Computed properties of K2PtF4 (I4/mmm)

The starting structure is that of K2NiF4 (I4/mmm), with Ni replaced by Pt.

How was it computed?
We optimised the atoms and lattice with plane-wave PBEsol in VASP, keeping the symmetry. For comparison we relaxed it with the machine-learned potential MACE-MPA-0.

Computing times, on virtual CPUs of a shared server
Method | k-points | One run
PBEsol (VASP) | 8×8×8 | 3.5 min on 1 CPU
SCAN (VASP) | 8×8×8 | 7.1 min on 2 CPUs
MACE-MPA-0 | n/a | under 1 s on 1 CPU
One run is the wall time to compute the 7-atom cell from scratch, at fixed geometry with those k-points, plus any analysis of its bands, orbitals and charges, which differs between methods.

A machine-learned potential finds that this structure, once disturbed, distorts and gains at least 169 meV per atom. The density of states is a broadened average over interpolated bands, and can be 20% or more from the value at the Fermi level itself. The orbitals' densities at the program's own Fermi level add up to more than the PBEsol density of states. Two such values in three are over 10% too low, and some by half.

Where are the atoms?
The crystal is tetragonal (I4/mmm). Its primitive cell in fractional coordinates:
a, b, c = 4.477, 4.477, 6.99 Å; α, β, γ = 108.68°, 71.32°, 90°
F 0 0.5 0
F 0.5 0 0
F 0.1626 0.8374 0.6749
F 0.8374 0.1626 0.3251
K 0.3659 0.6341 0.2681
K 0.6341 0.3659 0.7319
Pt 0 0 0

What does the calculation predict?
Formation energy (eV/atom): PBEsol gives −1.899
Volume per atom (Å³): PBEsol gives 17.85, MACE-MPA-0 gives 19.19
Bulk modulus (GPa): MACE-MPA-0 gives 37
Density of states at E_F (states/eV per atom): PBEsol gives 0.16

It has no band gap in PBEsol, and the states at the Fermi level are mainly Pt d.

What is known of its stability?
At 0 K, MACE-MPA-0 finds it unstable, with imaginary vibration in a supercell of 56 atoms (down to 435i cm⁻¹).